Relaxed structures: RuO2

The amount of Zr in RuO2 was varied, by putting it in place of one Ru atom in cells of 24 and 12 atoms. In each cell the atoms and the lattice relaxed.

Zr substituting for Ru in RuO2 (P42/mnm), 12.5% Zr, relaxed in r2SCAN:
{"group": "Immm", "cell": {"a": 6.434, "b": 6.435, "c": 12.42}, "sites": [["O", "4g", 0, 0.3168, 0], ["O", "4h", 0, 0.307, 0.5], ["O", "8l", 0, 0.3026, 0.2502], ["O", "8m", 0.1945, 0, 0.3758], ["O", "8m", 0.203, 0, 0.1317], ["Ru", "2c", 0, 0, 0.5], ["Ru", "4i", 0, 0, 0.252], ["Ru", "4j", 0, 0.5, 0.1275], ["Ru", "4j", 0, 0.5, 0.3733], ["Zr", "2a", 0, 0, 0]]}

Zr substituting for Ru in RuO2 (P42/mnm), 12.5% Zr, relaxed in PBEsol:
{"group": "Immm", "cell": {"a": 6.424, "b": 6.43, "c": 12.314}, "sites": [["O", "4e", 0.1817, 0.5, 0.5], ["O", "4f", 0.1919, 0.5, 0], ["O", "8l", 0, 0.1941, 0.3757], ["O", "8l", 0, 0.2034, 0.1317], ["O", "8m", 0.1988, 0.5, 0.2497], ["Ru", "2c", 0, 0, 0.5], ["Ru", "4i", 0, 0, 0.2514], ["Ru", "4j", 0, 0.5, 0.127], ["Ru", "4j", 0, 0.5, 0.3718], ["Zr", "2a", 0, 0, 0]]}

Zr substituting for Ru in RuO2 (P42/mnm), 12.5% Zr, relaxed in HSE06:
{"group": "Immm", "cell": {"a": 6.376, "b": 6.384, "c": 12.445}, "sites": [["O", "4e", 0.185, 0.5, 0.5], ["O", "4f", 0.1976, 0.5, 0], ["O", "8l", 0, 0.1977, 0.3755], ["O", "8l", 0, 0.2041, 0.1303], ["O", "8m", 0.196, 0.5, 0.2498], ["Ru", "2c", 0, 0, 0.5], ["Ru", "4i", 0, 0, 0.2525], ["Ru", "4j", 0, 0.5, 0.128], ["Ru", "4j", 0, 0.5, 0.3739], ["Zr", "2a", 0, 0, 0]]}

Zr substituting for Ru in RuO2 (P42/mnm), 25% Zr, relaxed in r2SCAN:
{"group": "Immm", "cell": {"a": 6.199, "b": 6.527, "c": 6.547}, "sites": [["O", "4g", 0, 0.3152, 0], ["O", "4h", 0, 0.197, 0.5], ["O", "8m", 0.2396, 0.5, 0.2957], ["Ru", "2b", 0, 0.5, 0.5], ["Ru", "4f", 0.2481, 0, 0.5], ["Zr", "2a", 0, 0, 0]]}

Zr substituting for Ru in RuO2 (P42/mnm), 25% Zr, relaxed in PBEsol:
{"group": "Immm", "cell": {"a": 6.101, "b": 6.53, "c": 6.574}, "sites": [["O", "4g", 0, 0.3179, 0], ["O", "4h", 0, 0.2015, 0.5], ["O", "8m", 0.2411, 0.5, 0.295], ["Ru", "2b", 0, 0.5, 0.5], ["Ru", "4f", 0.2453, 0, 0.5], ["Zr", "2a", 0, 0, 0]]}

Zr substituting for Ru in RuO2 (P42/mnm), 25% Zr, relaxed in HSE06:
{"group": "Immm", "cell": {"a": 6.214, "b": 6.487, "c": 6.495}, "sites": [["O", "4g", 0, 0.3132, 0], ["O", "4h", 0, 0.1957, 0.5], ["O", "8m", 0.2421, 0.5, 0.2928], ["Ru", "2b", 0, 0.5, 0.5], ["Ru", "4f", 0.2488, 0.5, 0], ["Zr", "2a", 0, 0, 0]]}
